Crystal record: ScInBi2 (P4/mmm)

This crystal was modelled from ScN (Fm-3m) by replacing 50% of the Sc by In in an ordered pattern, then replacing N by Bi.

r2SCAN: meta-GGA DFT (our DFT code), gave the structure
PBEsol: plane-wave DFT (our DFT code), relaxed for itself
MACE-MPA-0: machine-learned potential, relaxed for itself
LDA: plane-wave DFT (ABINIT), at the r2SCAN geometry

Computing times, on virtual CPUs of a shared Intel Xeon (Granite Rapids) server
Method | k-points | One run
r2SCAN (our DFT code) | 9×9×7 | 93 s on 1 CPU
r2SCAN (VASP) | 9×9×7 | not given
PBEsol (our DFT code) | 9×9×7 | 42 s on 1 CPU
LDA (ABINIT) | 9×9×7 | not given
SCAN (VASP) | 9×9×7 | not given
HSE06 (VASP) | 5×5×4 | not given
MACE-MPA-0 | n/a | under 1 s on 1 CPU
One run is the wall time to compute the 4-atom cell from scratch, at fixed geometry with those k-points, plus any analysis of its bands, orbitals and charges, which differs between methods.

A machine-learned potential finds that this structure, once disturbed, distorts and gains at least 84 meV per atom. The Fermi velocity is from interpolated bands, which at times puts it 10 to 20% too low. The density of states is a broadened average over interpolated bands, and can be 20% or more from the value at the Fermi level itself.

The crystal is tetragonal (P4/mmm). Its primitive cell in POSCAR format:
ScInBi2
1.0
0 -3.0571 -3.0571
0 3.0571 -3.0571
6.264 0 0
Bi Sc In
2 1 1
Direct
0 0 0.5
0.5 0.5 0
0 0 0
0.5 0.5 0.5

Property | r2SCAN | PBEsol | MACE-MPA-0 | LDA
Formation energy (eV/atom) | −0.329 | −0.247 | −0.230 | n/a
Volume per atom (Å³) | 29.27 | 28.43 | 29.58 | n/a
Bulk modulus (GPa) | 55 | 56 | 47 | n/a
Density of states at E_F (states/eV per atom) | 0.48 | 0.54 | n/a | 0.56
Shear modulus (GPa) | 18 | 14 | 11 | n/a
Debye temperature from elasticity (K) | 160 | 142 | 127 | n/a
Highest phonon at Γ (cm⁻¹) | n/a | 170 | 149 | n/a
Mean Fermi velocity (10⁵ m/s) | 6.3 | 5.9 | n/a | 5.8

It has no band gap in r2SCAN, and the states at the Fermi level are mainly Bi p and Sc d.

At 0 K, PBEsol finds it unstable, with imaginary vibration at the zone centre (down to 47i cm⁻¹).